Triclinic HfGeSn2Se8 from first principles

This crystal was built from HfSnSe4 (C2/m) by replacing 50% of the Hf by Zr in an ordered pattern, then replacing Zr by Ge.

Method
Structure relaxed by r2SCAN+D3(BJ) in our DFT code. Relaxed separately: rVV10 (our DFT code).

Computing times, on virtual CPUs of a shared AMD EPYC server
Method | k-points | One run
r2SCAN+D3(BJ) (our DFT code) | 6×5×5 | 2.3 min on 2 CPUs
r2SCAN+D3(BJ) (GPAW) | 6×5×5 | not given
rVV10 (our DFT code) | 6×5×5 | 79 s on 2 CPUs
rMS-RPBEl (VASP) | 6×5×5 | not given
r2SCAN (our DFT code) | 6×5×5 | 94 s on 2 CPUs
HSE06+D3(BJ) (our DFT code) | 6×5×5 | 1.8 min on 12 CPUs
One run is the wall time to compute the 12-atom cell from scratch, at fixed geometry with those k-points, plus any analysis of its bands, orbitals and charges, which differs between methods.

The density of states is a broadened average over interpolated bands, and can be 20% or more from the value at the Fermi level itself. A review of the runs doubts the density of states from r2SCAN+D3(BJ) (our DFT code), r2SCAN (our DFT code) and rMS-RPBEl (VASP), as the average over energy may be far from the value at the Fermi level itself, and can even change the other way.

Structure
The crystal is triclinic (P-1). Its primitive cell in POSCAR format:
HfGeSn2Se8
1.0
-6.356 1.8666 0.1308
0.0283 7.5512 0.0031
0.9574 -3.7753 -6.4272
Se Sn Ge Hf
8 2 1 1
Direct
0.7567 0.8804 0.6412
0.7458 0.3747 0.6266
0.2433 0.1196 0.3588
0.2542 0.6253 0.3734
0.246 0.1248 0.8826
0.2457 0.6378 0.8823
0.754 0.8752 0.1174
0.7543 0.3622 0.1177
0 0 0.5
0 0.5 0.5
0 0 0
0 0.5 0

Properties
Method | Formation energy (eV/atom) | Volume per atom (Å³) | Density of states within 0.4 eV of E_F (states/eV per atom)
r2SCAN+D3(BJ) | −0.587 | 25.65 | 0.37
rVV10 | −0.434 | 26.24 | 0.52

It has no band gap in r2SCAN+D3(BJ), and the states at the Fermi level are mainly Se p.